Relaxed structures: YCo2Ga2

In YCo2Ga2, one Y atom in 6 was replaced by Ti or Zr. All runs used one cell of 30 atoms, in which the atoms and the lattice relaxed.

YCo2Ga2 (Cmme), relaxed in r2SCAN:
{"group": "Cmme", "cell": {"a": 5.747, "b": 5.752, "c": 9.546}, "sites": [["Co", "4a", 0.25, 0, 0], ["Co", "4g", 0, 0.25, 0.6301], ["Ga", "4b", 0.25, 0, 0.5], ["Ga", "4g", 0, 0.25, 0.8768], ["Y", "4g", 0, 0.25, 0.2384]]}

YCo2Ga2 (Cmme), relaxed in PBEsol:
{"group": "Cmme", "cell": {"a": 5.691, "b": 5.695, "c": 9.566}, "sites": [["Co", "4a", 0.25, 0, 0], ["Co", "4g", 0, 0.25, 0.6314], ["Ga", "4b", 0.25, 0, 0.5], ["Ga", "4g", 0, 0.25, 0.8757], ["Y", "4g", 0, 0.25, 0.2395]]}

YCo2Ga2 (Cmme), relaxed in HSE06:
{"group": "Cmme", "cell": {"a": 5.823, "b": 5.825, "c": 9.296}, "sites": [["Co", "4a", 0.25, 0, 0], ["Co", "4g", 0, 0.25, 0.3725], ["Ga", "4b", 0.25, 0, 0.5], ["Ga", "4g", 0, 0.25, 0.1212], ["Y", "4g", 0, 0.25, 0.7653]]}

Ti substituting for Y in YCo2Ga2 (Cmme), 1 in 6, relaxed in r2SCAN:
{"group": "Cmm2", "cell": {"a": 5.683, "b": 17.062, "c": 9.642}, "sites": [["Co", "2a", 0, 0, 0.6364], ["Co", "2b", 0, 0.5, 0.3762], ["Co", "4c", 0.25, 0.25, 0.0017], ["Co", "4e", 0, 0.1709, 0.37], ["Co", "4e", 0, 0.34, 0.63], ["Co", "8f", 0.2497, 0.0812, 0.0075], ["Ga", "2a", 0, 0, 0.8754], ["Ga", "2b", 0, 0.5, 0.1374], ["Ga", "4c", 0.25, 0.25, 0.508], ["Ga", "4e", 0, 0.1667, 0.1281], ["Ga", "4e", 0, 0.3341, 0.8763], ["Ga", "8f", 0.237, 0.0817, 0.4937], ["Ti", "2a", 0, 0, 0.1727], ["Y", "2b", 0, 0.5, 0.7565], ["Y", "4e", 0, 0.1682, 0.7615], ["Y", "4e", 0, 0.3345, 0.2448]]}

Ti substituting for Y in YCo2Ga2 (Cmme), 1 in 6, relaxed in PBEsol:
{"group": "Cmm2", "cell": {"a": 5.613, "b": 16.861, "c": 9.714}, "sites": [["Co", "2a", 0, 0, 0.6409], ["Co", "2b", 0, 0.5, 0.372], ["Co", "4c", 0.25, 0.25, 0.0011], ["Co", "4e", 0, 0.1693, 0.3687], ["Co", "4e", 0, 0.3392, 0.6312], ["Co", "8f", 0.2477, 0.4172, 0.0073], ["Ga", "2a", 0, 0, 0.8781], ["Ga", "2b", 0, 0.5, 0.1363], ["Ga", "4c", 0.25, 0.25, 0.5063], ["Ga", "4e", 0, 0.1672, 0.1297], ["Ga", "4e", 0, 0.3333, 0.8733], ["Ga", "8f", 0.239, 0.081, 0.4955], ["Ti", "2a", 0, 0, 0.1717], ["Y", "2b", 0, 0.5, 0.7575], ["Y", "4e", 0, 0.1674, 0.7587], ["Y", "4e", 0, 0.3344, 0.2473]]}

Ti substituting for Y in YCo2Ga2 (Cmme), 1 in 6, relaxed in HSE06:
{"group": "Cmm2", "cell": {"a": 5.788, "b": 17.324, "c": 9.282}, "sites": [["Co", "2a", 0, 0, 0.623], ["Co", "2b", 0, 0.5, 0.3948], ["Co", "4c", 0.25, 0.25, 0.006], ["Co", "4e", 0, 0.1811, 0.37], ["Co", "4e", 0, 0.3449, 0.6259], ["Co", "8f", 0.2483, 0.0781, 0.0077], ["Ga", "2a", 0, 0, 0.8684], ["Ga", "2b", 0, 0.5, 0.1467], ["Ga", "4c", 0.25, 0.25, 0.5212], ["Ga", "4e", 0, 0.1642, 0.1246], ["Ga", "4e", 0, 0.3354, 0.8803], ["Ga", "8f", 0.2261, 0.0853, 0.4828], ["Ti", "2a", 0, 0, 0.1767], ["Y", "2b", 0, 0.5, 0.7488], ["Y", "4e", 0, 0.17, 0.7721], ["Y", "4e", 0, 0.3355, 0.2395]]}

Zr substituting for Y in YCo2Ga2 (Cmme), 1 in 6, relaxed in r2SCAN:
{"group": "Cmm2", "cell": {"a": 5.732, "b": 17.169, "c": 9.493}, "sites": [["Co", "2a", 0, 0, 0.6346], ["Co", "2b", 0, 0.5, 0.3753], ["Co", "4c", 0.25, 0.25, 0.001], ["Co", "4e", 0, 0.172, 0.3679], ["Co", "4e", 0, 0.3406, 0.6254], ["Co", "8f", 0.2478, 0.4185, 0.0049], ["Ga", "2a", 0, 0, 0.8791], ["Ga", "2b", 0, 0.5, 0.1336], ["Ga", "4c", 0.25, 0.25, 0.5082], ["Ga", "4e", 0, 0.1655, 0.1237], ["Ga", "4e", 0, 0.3343, 0.8754], ["Ga", "8f", 0.2352, 0.0821, 0.4915], ["Y", "2b", 0, 0.5, 0.7563], ["Y", "4e", 0, 0.1681, 0.7627], ["Y", "4e", 0, 0.335, 0.2405], ["Zr", "2a", 0, 0, 0.2259]]}

Zr substituting for Y in YCo2Ga2 (Cmme), 1 in 6, relaxed in PBEsol:
{"group": "Cmm2", "cell": {"a": 5.673, "b": 17.011, "c": 9.519}, "sites": [["Co", "2a", 0, 0, 0.6345], ["Co", "2b", 0, 0.5, 0.3737], ["Co", "4c", 0.25, 0.25, 0.0008], ["Co", "4e", 0, 0.1716, 0.3662], ["Co", "4e", 0, 0.3398, 0.6279], ["Co", "8f", 0.247, 0.4187, 0.0047], ["Ga", "2a", 0, 0, 0.8775], ["Ga", "2b", 0, 0.5, 0.1346], ["Ga", "4c", 0.25, 0.25, 0.5076], ["Ga", "4e", 0, 0.1652, 0.124], ["Ga", "4e", 0, 0.3344, 0.8749], ["Ga", "8f", 0.2374, 0.0825, 0.4923], ["Y", "2b", 0, 0.5, 0.7552], ["Y", "4e", 0, 0.1679, 0.7617], ["Y", "4e", 0, 0.3344, 0.2411], ["Zr", "2a", 0, 0, 0.2286]]}

Zr substituting for Y in YCo2Ga2 (Cmme), 1 in 6, relaxed in HSE06:
{"group": "Cmm2", "cell": {"a": 5.82, "b": 17.326, "c": 9.235}, "sites": [["Co", "2a", 0, 0, 0.6307], ["Co", "2b", 0, 0.5, 0.3832], ["Co", "4c", 0.25, 0.25, 0.0047], ["Co", "4e", 0, 0.1783, 0.3695], ["Co", "4e", 0, 0.3448, 0.6218], ["Co", "8f", 0.2476, 0.419, 0.0039], ["Ga", "2a", 0, 0, 0.879], ["Ga", "2b", 0, 0.5, 0.1347], ["Ga", "4c", 0.25, 0.25, 0.5177], ["Ga", "4e", 0, 0.1643, 0.1221], ["Ga", "4e", 0, 0.3337, 0.8771], ["Ga", "8f", 0.2276, 0.0831, 0.4853], ["Y", "2b", 0, 0.5, 0.7537], ["Y", "4e", 0, 0.1689, 0.7694], ["Y", "4e", 0, 0.3365, 0.2383], ["Zr", "2a", 0, 0, 0.2206]]}
